Relaxed structures: Al2O3

In Al2O3, every O atom was replaced by S or Se. Each began in the structure of Al2O3, and the atoms and the lattice relaxed within its symmetry.

Al2O3 (R-3), relaxed in r2SCAN (VASP):
{"group": "R-3", "cell": {"a": 4.8, "c": 13.392}, "sites": [["Al", "3a", 0, 0, 0], ["Al", "3b", 0, 0, 0.5], ["Al", "6c", 0, 0, 0.1933], ["O", "18f", 0.012, 0.6997, 0.0918]]}

Al2O3 (R-3), relaxed in LAK (VASP):
{"group": "R-3", "cell": {"a": 4.817, "c": 13.425}, "sites": [["Al", "3a", 0, 0, 0], ["Al", "3b", 0, 0, 0.5], ["Al", "6c", 0, 0, 0.1936], ["O", "18f", 0.0118, 0.3121, 0.092]]}

Al2S3 (R-3), relaxed in r2SCAN (VASP):
{"group": "R-3", "cell": {"a": 5.995, "c": 16.968}, "sites": [["Al", "3a", 0, 0, 0], ["Al", "3b", 0, 0, 0.5], ["Al", "6c", 0, 0, 0.1796], ["S", "18f", 0.0105, 0.6884, 0.0882]]}

Al2S3 (R-3), relaxed in PBEsol (VASP):
{"group": "R-3", "cell": {"a": 5.976, "c": 16.933}, "sites": [["Al", "3a", 0, 0, 0], ["Al", "3b", 0, 0, 0.5], ["Al", "6c", 0, 0, 0.1791], ["S", "18f", 0.01, 0.3545, 0.7543]]}

Al2Se3 (R-3), relaxed in r2SCAN (VASP):
{"group": "R-3", "cell": {"a": 6.354, "c": 17.957}, "sites": [["Al", "3a", 0, 0, 0], ["Al", "3b", 0, 0, 0.5], ["Al", "6c", 0, 0, 0.1772], ["Se", "18f", 0.0091, 0.3528, 0.7542]]}

Al2Se3 (R-3), relaxed in PBEsol (VASP):
{"group": "R-3", "cell": {"a": 6.33, "c": 17.897}, "sites": [["Al", "3a", 0, 0, 0], ["Al", "3b", 0, 0, 0.5], ["Al", "6c", 0, 0, 0.1763], ["Se", "18f", 0.0074, 0.656, 0.7534]]}

Al2Se3 (R-3), relaxed in LAK (VASP):
{"group": "R-3", "cell": {"a": 6.401, "c": 18.027}, "sites": [["Al", "3a", 0, 0, 0], ["Al", "3b", 0, 0, 0.5], ["Al", "6c", 0, 0, 0.1774], ["Se", "18f", 0.0104, 0.3229, 0.0881]]}
